Relaxed structures: Au2Cu2InSn

Films of Au2Cu2InSn with (100) faces were cut to different thicknesses. Each has the bulk's composition, and bare surfaces. The in-plane lattice was held at the bulk's, and all atoms relaxed.

The (100) surface of Au2Cu2InSn (I4mm), 4.0 Å film, relaxed in PBEsol (GPAW):
12
Lattice="3.9926 0 0 0 13.2414 0 0 0 14.9964" pbc="T T F"
In 1.996 2.04 6.247
Sn 1.996 11.211 6.387
Au 1.996 4.729 6.628
Cu 0 13.209 6.585
Au 1.996 8.512 6.698
Cu 0 6.645 6.882
Cu 1.996 0.024 8.115
Au 0 1.891 8.298
Cu 1.996 6.588 8.411
Au 0 11.349 8.368
Sn 0 4.59 8.609
In 0 8.661 8.75

The (100) surface of Au2Cu2InSn (I4mm), 6.0 Å film, relaxed in PBEsol (GPAW):
18
Lattice="3.9926 0 0 0 13.2414 0 0 0 16.9927" pbc="T T F"
In 1.996 2.079 6.418
Sn 1.996 11.177 6.496
Cu 0 0.001 6.598
Au 1.996 4.845 6.55
Au 1.996 8.401 6.56
Cu 0 6.613 6.864
Cu 1.996 0.005 8.496
Au 0 1.757 8.496
Sn 0 4.431 8.496
Cu 1.996 6.632 8.496
In 0 8.787 8.496
Au 0 11.467 8.496
Cu 0 6.613 10.128
Cu 0 0.001 10.395
Au 1.996 4.845 10.443
Au 1.996 8.401 10.433
Sn 1.996 11.177 10.497
In 1.996 2.079 10.574

The (100) surface of Au2Cu2InSn (I4mm), 8.0 Å film, relaxed in PBEsol (GPAW):
24
Lattice="3.9926 0 0 0 13.2414 0 0 0 18.9891" pbc="T T F"
In 1.996 1.951 6.485
Au 1.996 4.786 6.492
Au 1.996 8.521 6.522
Sn 1.996 11.302 6.553
Cu 0 13.208 6.599
Cu 0 6.645 6.778
Cu 1.996 6.65 8.319
Sn 0 4.36 8.394
In 0 8.843 8.435
Au 0 1.658 8.568
Au 0 11.543 8.624
Cu 1.996 13.223 8.962
Cu 0 6.603 10.027
Au 1.996 4.922 10.365
Au 1.996 8.279 10.421
In 1.996 2.223 10.554
Sn 1.996 10.981 10.595
Cu 0 0.029 10.67
Cu 1.996 0.024 12.211
Sn 0 4.681 12.437
Cu 1.996 6.587 12.39
Au 0 1.9 12.468
In 0 8.572 12.504
Au 0 11.406 12.497
